Crystal record: Ba4AuPTeS (Pm)

This crystal was derived from Ba4AuPSe2 (P2/m) by making a 2 + 2 superlattice of Se and S (100) planes (on the ordered crystal's own axes), then replacing Se by Te.

How was it computed?
Structure relaxed by HSE06 in the program VASP. Relaxed separately: r2SCAN (VASP).

Computing times, on virtual CPUs of a shared Intel Xeon server
Method | k-points | One run
HSE06 (VASP) | 4×2×1 | 7.5 min on 16 CPUs
r2SCAN (VASP) | 5×3×2 | 4.6 min on 12 CPUs
SCAN+rVV10 (VASP) | 5×3×2 | 12 min on 4 CPUs
r2SCAN0 (VASP) | 3×2×1 | 3.2 min on 16 CPUs
One run is the wall time to compute the 16-atom cell from scratch, at fixed geometry with those k-points, plus any analysis of its bands, orbitals and charges, which differs between methods. Semilocal runs correct the energies, forces and stresses of HSE06 (VASP) for a coarse k-mesh, and a single run's time leaves them out.

Spin-orbit coupling is left out of the properties listed below, though the crystal holds Te. The formation energy's elemental references include orthorhombic P and the S8 molecule. The HSE06 k-mesh is coarse, which can put its gap about 0.05 eV off.

Where are the atoms?
The crystal is monoclinic (Pm). Its primitive cell in POSCAR format:
Ba4AuPTeS
1.0
4.7332 0 0
0 8.1995 0.0052
0 2.932 15.4667
P S Te Ba Au
2 2 2 8 2
Direct
0.5 0.7543 0.2387
0.5 0.2463 0.7596
0.5 0.4924 0.0045
0 0.2547 0.2451
0.5 0.0039 0.4972
0 0.7469 0.7541
0 0.6116 0.1264
0 0.1365 0.64
0 0.8823 0.3529
0 0.3677 0.8788
0.5 0.1384 0.1363
0.5 0.6022 0.634
0.5 0.3851 0.3518
0.5 0.879 0.878
0 0.9964 0.0109
0 0.5024 0.4916

What does the calculation predict?
Band gap (eV): HSE06 gives 0.93, r2SCAN gives 0.54
Formation energy (eV/atom): HSE06 gives −1.500, r2SCAN gives −1.601
Volume per atom (Å³): HSE06 gives 37.51, r2SCAN gives 37.48

In HSE06 the gap is indirect; the valence edge is mainly P p; the conduction edge is mainly Au p and Ba d. r2SCAN0 typically makes a semiconductor's gap 0.7 eV too wide. The hybrid r2SCAN0 in the program VASP disagrees on the band gap, giving 1.74 eV. PBEsol in the program GPAW disagrees on the band gap, giving 0.26 eV.

What is known of its stability?
At 0 K, the machine-learned potential PET-OMAD-S finds no imaginary vibration in a supercell of 64 atoms.